Relaxed structures: GdBi2O4Cl

The amount of Sn in strained GdBi2O4Cl was varied, by putting it in place of one Bi atom in cells of 32 and 16 atoms. In each cell the atoms and the lattice normal to the strained plane relaxed.

GdBi2O4Cl (P4/mmm), under -3% of biaxial strain in the (001) plane, spin-polarized, relaxed in PBEsol (our DFT code):
{"group": "P4/mmm", "cell": {"a": 3.751, "c": 9.084}, "sites": [["Bi", "2h", 0.5, 0.5, 0.2841], ["Cl", "1b", 0, 0, 0.5], ["Gd", "1a", 0, 0, 0], ["O", "4i", 0, 0.5, 0.1574]]}

GdBi2O4Cl (P4/mmm), under -3% of biaxial strain in the (001) plane, spin-polarized, relaxed in r2SCAN (our DFT code):
{"group": "P4/mmm", "cell": {"a": 3.751, "c": 9.26}, "sites": [["Bi", "2h", 0.5, 0.5, 0.2801], ["Cl", "1b", 0, 0, 0.5], ["Gd", "1a", 0, 0, 0], ["O", "4i", 0, 0.5, 0.1563]]}

GdBi2O4Cl (P4/mmm), under -3% of biaxial strain in the (001) plane, spin-polarized, relaxed in TM (VASP):
{"group": "P4/mmm", "cell": {"a": 3.751, "c": 9.132}, "sites": [["Bi", "2h", 0.5, 0.5, 0.2857], ["Cl", "1b", 0, 0, 0.5], ["Gd", "1a", 0, 0, 0], ["O", "4i", 0, 0.5, 0.1581]]}

GdBi2O4Cl (P4/mmm), under -3% of biaxial strain in the (001) plane, spin-polarized, relaxed in HSE06 (our DFT code):
{"group": "P4/mmm", "cell": {"a": 3.751, "c": 9.259}, "sites": [["Bi", "2h", 0.5, 0.5, 0.2787], ["Cl", "1b", 0, 0, 0.5], ["Gd", "1a", 0, 0, 0], ["O", "4i", 0, 0.5, 0.1564]]}

Sn substituting for Bi in GdBi2O4Cl (P4/mmm), under -3% of biaxial strain in the (001) plane, 12.5% Sn, spin-polarized, relaxed in PBEsol (our DFT code):
{"group": "I4mm", "cell": {"a": 7.502, "c": 18.065}, "sites": [["Bi", "2a", 0, 0, 0.392], ["Bi", "2a", 0, 0, 0.607], ["Bi", "2a", 0, 0, 0.8938], ["Bi", "4b", 0, 0.5, 0.1065], ["Bi", "4b", 0, 0.5, 0.3924], ["Cl", "8c", 0.2497, 0.2497, 0.4997], ["Gd", "8c", 0.2492, 0.2492, 0.75], ["O", "8d", 0, 0.2488, 0.1703], ["O", "8d", 0, 0.2497, 0.829], ["O", "8d", 0, 0.2502, 0.3283], ["O", "8d", 0, 0.2507, 0.6706], ["Sn", "2a", 0, 0, 0.1174]]}

Sn substituting for Bi in GdBi2O4Cl (P4/mmm), under -3% of biaxial strain in the (001) plane, 12.5% Sn, spin-polarized, relaxed in r2SCAN (our DFT code):
{"group": "I4mm", "cell": {"a": 7.502, "c": 18.414}, "sites": [["Bi", "2a", 0, 0, 0.3901], ["Bi", "2a", 0, 0, 0.609], ["Bi", "2a", 0, 0, 0.8917], ["Bi", "4b", 0, 0.5, 0.1084], ["Bi", "4b", 0, 0.5, 0.3905], ["Cl", "8c", 0.2498, 0.2498, 0.4996], ["Gd", "8c", 0.2492, 0.2492, 0.7501], ["O", "8d", 0, 0.2485, 0.1708], ["O", "8d", 0, 0.2497, 0.8285], ["O", "8d", 0, 0.2502, 0.3278], ["O", "8d", 0, 0.2508, 0.6712], ["Sn", "2a", 0, 0, 0.1201]]}

Sn substituting for Bi in GdBi2O4Cl (P4/mmm), under -3% of biaxial strain in the (001) plane, 25% Sn, spin-polarized, relaxed in PBEsol (our DFT code):
{"group": "I4mm", "cell": {"a": 5.305, "c": 17.912}, "sites": [["Bi", "2a", 0, 0, 0.3564], ["Bi", "2a", 0, 0, 0.6456], ["Bi", "2a", 0, 0, 0.8575], ["Cl", "4b", 0, 0.5, 0.2471], ["Gd", "4b", 0, 0.5, 0.0009], ["O", "8c", 0.2492, 0.2492, 0.081], ["O", "8c", 0.2499, 0.2499, 0.9214], ["Sn", "2a", 0, 0, 0.1351]]}

Sn substituting for Bi in GdBi2O4Cl (P4/mmm), under -3% of biaxial strain in the (001) plane, 25% Sn, spin-polarized, relaxed in r2SCAN (our DFT code):
{"group": "I4mm", "cell": {"a": 5.305, "c": 18.316}, "sites": [["Bi", "2a", 0, 0, 0.358], ["Bi", "2a", 0, 0, 0.6431], ["Bi", "2a", 0, 0, 0.8592], ["Cl", "4b", 0, 0.5, 0.2514], ["Gd", "4b", 0, 0.5, 0.4997], ["O", "8c", 0.249, 0.249, 0.0798], ["O", "8c", 0.2498, 0.2498, 0.4219], ["Sn", "2a", 0, 0, 0.1308]]}
